Relaxed structures: Ni3Fe

Films of Ni3Fe with (111) faces were cut to different thicknesses. Each has the bulk's composition, and bare surfaces. The in-plane lattice was held at the bulk's, and all atoms relaxed.

The (111) surface of Ni3Fe (Pm-3m), 10.2 Å film, spin-polarized, relaxed in PBE (VASP):
20
Lattice="5.0082 0 0 -2.5041 4.3372 0 0 0 21.1784" pbc="T T F"
Fe 2.504 1.446 6.539
Ni 0 1.455 6.53
Ni -1.244 3.61 6.53
Ni 1.244 3.61 6.53
Fe 0 2.891 8.501
Ni 1.251 0.722 8.552
Ni 3.758 0.722 8.552
Ni 2.504 2.893 8.552
Fe 0 0 10.589
Ni 2.504 0 10.589
Ni -1.252 2.169 10.589
Ni 1.252 2.169 10.589
Ni 0 1.444 12.626
Ni -1.254 3.615 12.626
Ni 1.254 3.615 12.626
Fe 2.504 1.446 12.677
Ni 1.26 0.728 14.648
Ni 3.748 0.728 14.648
Fe 0 2.891 14.64
Ni 2.504 2.882 14.648
